Computed properties of AcCuF6 (C2/m)

The starting structure is a calculated one from the Open Quantum Materials Database.

Method
Our DFT code relaxed the cell in HSE06, with our DFT code's soft PAW datasets, plane waves to 590 eV, Gaussian smearing of 0.02 eV, and energies, forces and stresses corrected to twice the k-points along each axis by r2SCAN's change. That geometry also served for PBEsol+SOC (VASP). A copy was also relaxed with r2SCAN (our DFT code) and the machine-learned potential SevenNet-0.

Computing times, on virtual CPUs of a shared AMD EPYC server
Method | k-points | One run
HSE06 (our DFT code) | 3×3×2 | 68 s on 2 CPUs
r2SCAN (our DFT code) | 5×5×3 | 80 s on 2 CPUs
PBEsol+SOC (VASP) | 5×5×3 | not given
SCAN+rVV10 (VASP) | 5×5×3 | not given
r2SCAN+rVV10 (our DFT code) | 5×5×3 | 95 s on 4 CPUs
HISS (our DFT code) | 4×4×2 | 2 min on 4 CPUs
SevenNet-0 | n/a | under 1 s on 1 CPU
One run is the wall time to compute the 16-atom cell from scratch, at fixed geometry with those k-points, plus any analysis of its bands, orbitals and charges, which differs between methods. Semilocal runs correct the energies, forces and stresses of HSE06 (our DFT code) and HISS (our DFT code) for a coarse k-mesh, and a single run's time leaves them out.

To within 0.02 Å, the relaxed crystal has the higher symmetry R-3m. In a test of crystals so near a higher symmetry, about one in twenty had stopped over 1 meV per atom short of its minimum. The HSE06 k-mesh is coarse, which can put its gap about 0.1 eV off. Bulk AcCuF6 was computed with one antiparallel order, which can lower its symmetry. At its relaxed geometry under PBEsol, the parallel order ends about 30 meV per magnetic atom higher, and no other order was tried.

Structure
data_AcCuF6
_symmetry_space_group_name_H-M 'C2/m'
_symmetry_Int_Tables_number 12
_cell_length_a 6.175
_cell_length_b 7.166
_cell_length_c 4.728
_cell_angle_alpha 90
_cell_angle_beta 103.07
_cell_angle_gamma 90
loop_
_atom_site_label
_atom_site_fract_x
_atom_site_fract_y
_atom_site_fract_z
F1 0.1113 0.1769 0.2881
F2 0.7121 0 0.0663
Cu1 0 0 0
Ac1 0 0.5 0.5

Cu has 6 F at 1.87 Å.

Stability
At 0 K, HSE06 finds it unstable, with imaginary vibration at the zone centre (down to 34i cm⁻¹).

Properties
Property | HSE06 | r2SCAN | PBEsol+SOC | SevenNet-0
Band gap (eV) | 3.95 | 1.94 | 0.91 | n/a
Formation energy (eV/atom) | −2.949 | −3.129 | n/a | −2.751
Volume per atom (Å³) | 12.74 | 12.67 | n/a | 12.92